Relaxed structures: Hf3ZrN

In Hf3ZrN, one N atom in 8 was replaced by C, O or P. All runs used one cell of 40 atoms, in which the atoms and the lattice relaxed.

C substituting for N in Hf3ZrN (Pm-3m), 1 in 8, relaxed in r2SCAN:
{"group": "Pm-3m", "cell": {"a": 9.034}, "sites": [["C", "1a", 0, 0, 0], ["Hf", "6e", 0, 0, 0.2524], ["Hf", "6f", 0.2505, 0.5, 0.5], ["Hf", "12h", 0, 0.2504, 0.5], ["N", "1b", 0.5, 0.5, 0.5], ["N", "3c", 0, 0.5, 0.5], ["N", "3d", 0, 0, 0.5], ["Zr", "8g", 0.251, 0.251, 0.251]]}

C substituting for N in Hf3ZrN (Pm-3m), 1 in 8, relaxed in PBEsol:
{"group": "Pm-3m", "cell": {"a": 8.945}, "sites": [["C", "1a", 0, 0, 0], ["Hf", "6e", 0, 0, 0.252], ["Hf", "6f", 0.2503, 0.5, 0.5], ["Hf", "12h", 0, 0.2503, 0.5], ["N", "1b", 0.5, 0.5, 0.5], ["N", "3c", 0, 0.5, 0.5], ["N", "3d", 0, 0, 0.5], ["Zr", "8g", 0.2509, 0.2509, 0.2509]]}

C substituting for N in Hf3ZrN (Pm-3m), 1 in 8, relaxed in HSE06:
{"group": "Pm-3m", "cell": {"a": 9.052}, "sites": [["C", "1a", 0, 0, 0], ["Hf", "6e", 0, 0, 0.2531], ["Hf", "6f", 0.2506, 0.5, 0.5], ["Hf", "12h", 0, 0.2502, 0.5], ["N", "1b", 0.5, 0.5, 0.5], ["N", "3c", 0, 0.5, 0.5], ["N", "3d", 0, 0, 0.5], ["Zr", "8g", 0.2508, 0.2508, 0.2508]]}

C substituting for N in Hf3ZrN (Pm-3m), 1 in 8, relaxed in HISS:
{"group": "Pm-3m", "cell": {"a": 9.055}, "sites": [["C", "1a", 0, 0, 0], ["Hf", "6e", 0, 0, 0.2534], ["Hf", "6f", 0.2507, 0.5, 0.5], ["Hf", "12h", 0, 0.2501, 0.5], ["N", "1b", 0.5, 0.5, 0.5], ["N", "3c", 0, 0.5, 0.5], ["N", "3d", 0, 0, 0.5], ["Zr", "8g", 0.2507, 0.2507, 0.2507]]}

O substituting for N in Hf3ZrN (Pm-3m), 1 in 8, relaxed in r2SCAN:
{"group": "Pm-3m", "cell": {"a": 9.018}, "sites": [["Hf", "6e", 0, 0, 0.2528], ["Hf", "6f", 0.2498, 0.5, 0.5], ["Hf", "12h", 0, 0.2503, 0.5], ["N", "1b", 0.5, 0.5, 0.5], ["N", "3c", 0, 0.5, 0.5], ["N", "3d", 0, 0, 0.5], ["O", "1a", 0, 0, 0], ["Zr", "8g", 0.2488, 0.2488, 0.2488]]}

O substituting for N in Hf3ZrN (Pm-3m), 1 in 8, relaxed in PBEsol:
{"group": "Pm-3m", "cell": {"a": 8.932}, "sites": [["Hf", "6e", 0, 0, 0.2527], ["Hf", "6f", 0.2499, 0.5, 0.5], ["Hf", "12h", 0, 0.2504, 0.5], ["N", "1b", 0.5, 0.5, 0.5], ["N", "3c", 0, 0.5, 0.5], ["N", "3d", 0, 0, 0.5], ["O", "1a", 0, 0, 0], ["Zr", "8g", 0.2489, 0.2489, 0.2489]]}

O substituting for N in Hf3ZrN (Pm-3m), 1 in 8, relaxed in HSE06:
{"group": "Pm-3m", "cell": {"a": 9.037}, "sites": [["Hf", "6e", 0, 0, 0.253], ["Hf", "6f", 0.2498, 0.5, 0.5], ["Hf", "12h", 0, 0.2501, 0.5], ["N", "1b", 0.5, 0.5, 0.5], ["N", "3c", 0, 0.5, 0.5], ["N", "3d", 0, 0, 0.5], ["O", "1a", 0, 0, 0], ["Zr", "8g", 0.2489, 0.2489, 0.2489]]}

O substituting for N in Hf3ZrN (Pm-3m), 1 in 8, relaxed in HISS:
{"group": "Pm-3m", "cell": {"a": 9.044}, "sites": [["Hf", "6e", 0, 0, 0.253], ["Hf", "6f", 0.2498, 0.5, 0.5], ["Hf", "12h", 0, 0.25, 0.5], ["N", "1b", 0.5, 0.5, 0.5], ["N", "3c", 0, 0.5, 0.5], ["N", "3d", 0, 0, 0.5], ["O", "1a", 0, 0, 0], ["Zr", "8g", 0.2489, 0.2489, 0.2489]]}

P substituting for N in Hf3ZrN (Pm-3m), 1 in 8, relaxed in r2SCAN:
{"group": "Pm-3m", "cell": {"a": 9.112}, "sites": [["Hf", "6e", 0, 0, 0.2703], ["Hf", "6f", 0.2518, 0.5, 0.5], ["Hf", "12h", 0, 0.2527, 0.5], ["N", "1b", 0.5, 0.5, 0.5], ["N", "3c", 0, 0.5, 0.5], ["N", "3d", 0, 0, 0.5], ["P", "1a", 0, 0, 0], ["Zr", "8g", 0.2489, 0.2489, 0.2489]]}

P substituting for N in Hf3ZrN (Pm-3m), 1 in 8, relaxed in PBEsol:
{"group": "Pm-3m", "cell": {"a": 9.027}, "sites": [["Hf", "6e", 0, 0, 0.2695], ["Hf", "6f", 0.2517, 0.5, 0.5], ["Hf", "12h", 0, 0.2528, 0.5], ["N", "1b", 0.5, 0.5, 0.5], ["N", "3c", 0, 0.5, 0.5], ["N", "3d", 0, 0, 0.5], ["P", "1a", 0, 0, 0], ["Zr", "8g", 0.2491, 0.2491, 0.2491]]}

P substituting for N in Hf3ZrN (Pm-3m), 1 in 8, relaxed in HSE06:
{"group": "Pm-3m", "cell": {"a": 9.129}, "sites": [["Hf", "6e", 0, 0, 0.2707], ["Hf", "6f", 0.2522, 0.5, 0.5], ["Hf", "12h", 0, 0.2519, 0.5], ["N", "1b", 0.5, 0.5, 0.5], ["N", "3c", 0, 0.5, 0.5], ["N", "3d", 0, 0, 0.5], ["P", "1a", 0, 0, 0], ["Zr", "8g", 0.2484, 0.2484, 0.2484]]}

P substituting for N in Hf3ZrN (Pm-3m), 1 in 8, relaxed in HISS:
{"group": "Pm-3m", "cell": {"a": 9.134}, "sites": [["Hf", "6e", 0, 0, 0.2709], ["Hf", "6f", 0.2522, 0.5, 0.5], ["Hf", "12h", 0, 0.251, 0.5], ["N", "1b", 0.5, 0.5, 0.5], ["N", "3c", 0, 0.5, 0.5], ["N", "3d", 0, 0, 0.5], ["P", "1a", 0, 0, 0], ["Zr", "8g", 0.2477, 0.2477, 0.2477]]}
